Computed properties of CoMoF6 (R-3)

This crystal was modelled from MnWF6 (R-3) by replacing Mn by Co, then replacing W by Mo. Relaxed with PBEsol (VASP) in place of PBEsol (our DFT code), this cell has proportions that differ by 3%, so its geometry is uncertain.

How was it computed?
We optimised the atoms and lattice with plane-wave PBEsol in our DFT code, keeping the symmetry. For comparison we relaxed it with the machine-learned potential PET-OMat-S and r2SCAN (our DFT code).

Computing times, on virtual CPUs of a shared AMD EPYC server
Method | k-points | One run
PBEsol (our DFT code) | 9×9×9 | 2 min on 1 CPU
r2SCAN (our DFT code) | 9×9×9 | 1.7 min on 1 CPU
MVS (VASP) | 9×9×9 | not given
HSE06 (our DFT code) | 9×9×9 | 61 s on 16 CPUs
HSE06 (VASP) | 5×5×5 | not given
PET-OMat-S | n/a | under 1 s on 1 CPU
One run is the wall time to compute the 8-atom cell from scratch, at fixed geometry with those k-points, plus any analysis of its bands, orbitals and charges, which differs between methods.

PBEsol often misses the gap of magnetic compounds like this one. Bulk CoMoF6 was computed with parallel spins. At its relaxed geometry under PBEsol, the lower of two antiparallel starts ends about 200 meV per magnetic atom lower, so the moment, gap and stability given are not the ground state's. A review of the runs doubts the band gap from r2SCAN (our DFT code), as the run may have ended in a false, metastable or unconverged electronic or spin state.

Where are the atoms?
The crystal is trigonal (R-3). Its primitive cell in extended XYZ format, in Å:
8
Lattice="2.6417 1.5252 4.5664 -2.6417 1.5252 4.5664 0 -3.0504 4.5664" pbc="T T T"
F -0.536 -1.492 5.719
F 0.536 1.492 7.98
F -1.024 1.21 5.719
F 1.024 -1.21 7.98
F 1.56 0.281 5.719
F -1.56 -0.281 7.98
Co 0 0 0
Mo 0 0 6.85

What is known of its stability?
At 0 K, PBEsol finds no imaginary vibration at the zone centre, though r2SCAN finds it unstable in this magnetic order.

What does the calculation predict?
Property | PBEsol | PET-OMat-S | r2SCAN
Formation energy (eV/atom) | −2.089 | n/a | −2.464
Spin moment per atom (μB) | 0.56 | n/a | 0.62
Volume per atom (Å³) | 13.80 | 14.47 | 13.27
Bulk modulus (GPa) | 27 | 26 | n/a

It has no band gap in PBEsol, and the states at the Fermi level are mainly Mo d and Co d. In VASP, PBEsol gives a volume per atom of 13.51 Å³. OptB88-vdW in the program VASP disagrees on the spin moment per atom, giving 0.34 μB. PBEsol+DMFT in the program w2dynamics has no result, as it moved more charge than its fixed density allows.